Orthorhombic Au2Ag7In2Sn from first principles

Au2Ag7In2Sn was built from Au2Ag7Sn3 (Amm2; itself made from Ag3Sn by substitution) by replacing 66.7% of the Sn by In in an ordered pattern.

Method
VASP relaxed the cell in PBEsol, with PBE PAW potentials (Ag, In_d, Sn_d, Au), a 450 eV cutoff, Gaussian smearing of 0.1 eV. A copy was also relaxed with the machine-learned potential PET-MAD-S 1.6.

Computing times, on virtual CPUs of a shared server
Method | k-points | Work | Runs | Total CPU time
PBEsol (VASP) | 10×10×3 | 4 cells of 12 atoms, relaxed | 41 | 5.6 h
r2SCAN (VASP) | 10×10×3 | 4 cells of 12 atoms, fixed geometry | 13 | 1.7 h
PET-MAD-S 1.6 | n/a | 4 cells of 12 atoms, relaxed, some with phonons and elastic constants | 317 | 4 min
This crystal was computed as one of a series. A total includes any relaxation, mostly from another method's geometry, and further runs for band edges, spin states, other properties or references, whose cells and meshes can differ.

The density of states is a broadened average over interpolated bands, and can be 20% or more from the value at the Fermi level itself.

Structure
{"space_group": "Amm2 (No. 38)", "abc_angstrom": [9.328, 3.046, 15.51], "angles": [90, 90, 90], "sites": [["Ag", "2b", 0.5, 0, 0.9995], ["Ag", "4c", 0.2577, 0, 0.1114], ["Ag", "2b", 0.5, 0, 0.6646], ["Ag", "2b", 0.5, 0, 0.3318], ["Ag", "4c", 0.2595, 0, 0.446], ["In", "2a", 0, 0, 0.0015], ["In", "2a", 0, 0, 0.6664], ["Sn", "2a", 0, 0, 0.3339], ["Au", "4c", 0.2583, 0, 0.7771]]}

Stability
At 0 K, PET-MAD-S 1.6 finds no imaginary vibration in a supercell of 48 atoms. Its PBEsol energy of mixing from Au2Ag7Sn3 and Au2Ag7In3 in the Amm2 structure is +3 meV/atom.

Properties
Formation energy (eV/atom): PBEsol gives 0.016, PET-MAD-S 1.6 gives 0.040
Volume per atom (Å³): PBEsol gives 18.36, PET-MAD-S 1.6 gives 19.12
Bulk modulus (GPa): PET-MAD-S 1.6 gives 77
Density of states within 0.4 eV of E_F (states/eV per atom): PBEsol gives 0.27

It has no band gap in PBEsol.